Magnetic moments of CaNiAl3O7 (Cmme)

The starting structure is that of CaAlB3O7 (Cmme), with Al replaced by Ni, and B replaced by Al.

Method
VASP relaxed the atoms and the lattice in PBE+U, with PBE PAW potentials (O, Al, Ca_pv, Ni_pv), a 520 eV cutoff, Gaussian smearing of 0.05 eV, U = 6.2 eV on Ni d and 3×3×5 k-points along the computed cell's own vectors. r2SCAN was run once at that geometry, with no U, from the same starting spins. The spins are collinear and spin–orbit coupling is left out, so no moment has an orbital part. An atom's moment is the part within a sphere round it, so the atoms' moments needn't add up to the cell's. In a test, such moments on V to Ni lay typically 0.2 to 0.4 μB from measured ordered moments. In a test, a search of spin orders like the one below ended with antiparallel spins for three in four known antiferromagnets, and with parallel ones for seven in eight ferromagnets.

Computing times, on virtual CPUs of a shared Intel Xeon server
Method | k-points | Work | Runs | Total CPU time
PBE+U (VASP) | 3×3×5 | 1 cell of 24 atoms, relaxed | 12 | 4.2 h
r2SCAN (VASP) | 3×3×5 | 1 cell of 24 atoms, fixed geometry | 1 | 68 min
A total includes any relaxation, mostly from another method's geometry, and further runs for band edges, spin states, other properties or references, whose cells and meshes can differ.

A machine-learned potential finds that the relaxed structure, once disturbed, distorts and gains about 101 meV per atom or more. The PBE+U formation energy is against the pure elements, each relaxed by the same method but with no U on Ni. It includes the fitted corrections of Wang et al. (2021) that the Materials Project uses: −0.687 eV for each O and −2.541 eV for each Ni. In a test on known compounds, such values lay typically 0.05 eV per atom from measured enthalpies, and over 0.18 in one case of ten. It doesn't show whether the crystal is stable against other compounds.

Structure
The crystal is orthorhombic (Cmme). Its 24-atom cell in extended XYZ format, in Å:
24
Lattice="4.5818 -6.7694 0 4.5818 6.7694 0 0 0 4.8685" pbc="T T T"
O 4.582 5.124 1.005
O 4.582 -1.645 3.864
O 3.225 1.005 3.546
O 5.939 1.005 3.546
O 1.357 -1.005 3.546
O 5.939 -1.005 1.323
O 7.806 -1.005 3.546
O 4.582 -5.124 3.864
O 3.225 -1.005 1.323
O 4.582 -3.385 1.464
O 4.582 3.385 3.405
O 7.806 1.005 1.323
O 1.357 1.005 1.323
O 4.582 1.645 1.005
Al 4.582 -4.972 2.123
Al 4.582 1.798 2.746
Al 2.291 0 2.434
Al 4.582 -1.798 2.123
Al 4.582 4.972 2.746
Al 6.873 0 2.434
Ca 2.291 3.385 0
Ca 2.291 -3.385 0
Ni 4.582 0 0
Ni 0 0 0

Spin moments in μB, in the same order of atoms:
PBE+U: −0.17 0.17 0.07 0.07 −0.07 0.07 −0.07 −0.17 0.07 0.00 0.00 −0.07 −0.07 0.17 0.00 0.00 0.00 0.00 0.00 0.00 0.00 0.00 2.14 −2.14
r2SCAN: 0.06 −0.06 0.03 0.03 −0.03 0.03 −0.03 0.06 0.03 0.00 0.00 −0.03 −0.03 −0.06 0.00 0.00 0.00 0.00 0.00 0.00 0.00 0.00 0.99 −0.99

Results
Net spin moment of the 24-atom cell: PBE+U gives 0.00 μB, r2SCAN gives 0.00 μB
Formation energy: PBE+U gives −2.723 eV/atom
Volume: PBE+U gives 12.58 Å³ per atom

In PBE+U the state given has antiparallel spins that cancel, and a gap at the computed k-points. Its spins started with sizes of 1 μB on Ni. The crystal was first relaxed from a start with parallel spins, and one other pattern of signs was then tried at that geometry. That lay 10 meV per atom of Ni below the first state, so it was relaxed in its turn and is the one given. The first had parallel spins, with a net moment of 6.00 μB for this cell. So small a difference leaves the true order open. The relaxation kept the symmetry of the atoms and their starting spins. Any distortions of under 0.02 Å were then averaged out. r2SCAN reached another spin state than PBE+U did.